Crystal record: HfZrN2 (Pmmn)

The starting structure is that of HfN (P6_3/mmc), with 1/2 of the Hf replaced by Zr in one ordered arrangement.

PBE: plane-wave DFT (VASP), gave the structure
PET-OMat-S: machine-learned potential, relaxed for itself

Computing times, on virtual CPUs of a shared server
Method | k-points | One run
PBE (VASP) | 12×7×7 | 4.2 min on 1 CPU
r2SCAN (VASP) | 12×7×7 | 7.9 min on 2 CPUs
PET-OMat-S | n/a | under 1 s on 1 CPU
One run is the wall time to compute the 8-atom cell from scratch, at fixed geometry with those k-points, plus any analysis of its bands, orbitals and charges, which differs between methods.

The density of states is a broadened average over interpolated bands, and can be 20% or more from the value at the Fermi level itself.

The crystal is orthorhombic, Pmmn (No. 59, origin choice 1), with a = 3.171 Å, b = 5.468 Å, c = 5.496 Å. Its sites are N 4e (0, 0.251, 0.243); Zr 2b (1/2, 0, 0.417); Hf 2a (0, 0, 0.917).

Method | Formation energy (eV/atom) | Volume per atom (Å³) | Bulk modulus (GPa) | Density of states at E_F (states/eV per atom)
PBE | −1.722 | 11.91 | n/a | 0.30
PET-OMat-S | −1.775 | 11.94 | 238 | n/a

It has no band gap in PBE, and the states at the Fermi level are mainly Zr d and Hf d. With 16×10×10 k-points in place of 12×7×7, PBE gives a density of states at E_F of 0.25 states/eV per atom.

At 0 K, PET-OMat-S finds no imaginary vibration in a supercell of 64 atoms.